Relaxed structures: Pt2GeSi

Films of Pt2GeSi with (001) faces were cut to different thicknesses. Each has the bulk's composition, and bare surfaces. Indices refer to the conventional cell of the ordered crystal (P21/c). The in-plane lattice was held at the bulk's, and all atoms relaxed.

Pt2GeSi (P21/c), relaxed in PBEsol (GPAW):
{"group": "P2_1/c", "cell": {"a": 5.679, "b": 6.005, "c": 9.246, "beta": 127.76}, "sites": [["Ge", "4e", 0.1937, 0.0837, 0.8749], ["Pt", "4e", 0.1238, 0.2, 0.1209], ["Pt", "4e", 0.3763, 0.6833, 0.8705], ["Si", "4e", 0.3055, 0.588, 0.1236]]}

The (001) surface of Pt2GeSi (P21/c), 3.7 Å film, relaxed in PBEsol (GPAW):
8
Lattice="5.6794 0 0 0 6.005 0 0 0 14.8961" pbc="T T F"
Ge 1.417 3.002 5.956
Si 4.257 0 6.215
Pt 2.837 1.513 7.448
Pt 5.676 1.513 7.448
Pt 2.837 4.492 7.448
Pt 5.676 4.492 7.448
Si 1.417 0 8.681
Ge 4.257 3.003 8.94

The (001) surface of Pt2GeSi (P21/c), 7.3 Å film, relaxed in PBEsol (GPAW):
16
Lattice="5.6794 0 0 0 6.005 0 0 0 18.5546" pbc="T T F"
Ge 0.973 3.458 6.365
Pt 0.066 1.133 6.733
Si 3.885 5.631 6.684
Pt 2.868 1.755 6.772
Pt 2.772 4.208 8.229
Si 1.729 0.492 8.383
Ge 4.642 2.515 8.402
Pt 0.008 4.827 8.418
Pt 2.823 1.824 10.137
Si 1.102 3.495 10.172
Ge 3.868 5.518 10.152
Pt 0.059 1.206 10.325
Pt 2.765 4.136 11.822
Pt 5.642 4.758 11.783
Si 4.625 2.629 11.871
Ge 1.857 0.455 12.19

The (001) surface of Pt2GeSi (P21/c), 11.0 Å film, relaxed in PBEsol (GPAW):
24
Lattice="5.6794 0 0 0 6.005 0 0 0 22.213" pbc="T T F"
Ge 0.99 3.461 6.381
Si 3.899 5.632 6.65
Pt 0.065 1.129 6.762
Pt 2.876 1.773 6.763
Pt 2.785 4.232 8.26
Si 1.758 0.515 8.379
Ge 4.635 2.547 8.377
Pt 0.031 4.84 8.466
Pt 2.811 1.892 10.172
Si 1.046 3.504 10.202
Ge 3.85 5.49 10.153
Pt 0.006 1.205 10.257
Si 4.621 2.501 12.011
Pt 2.857 4.113 12.041
Pt 5.662 4.8 11.956
Ge 1.818 0.515 12.06
Pt 5.636 1.165 13.747
Ge 1.033 3.458 13.836
Si 3.909 5.49 13.834
Pt 2.882 1.773 13.953
Pt 2.791 4.231 15.45
Pt 5.603 4.876 15.451
Si 1.769 0.373 15.563
Ge 4.678 2.544 15.832
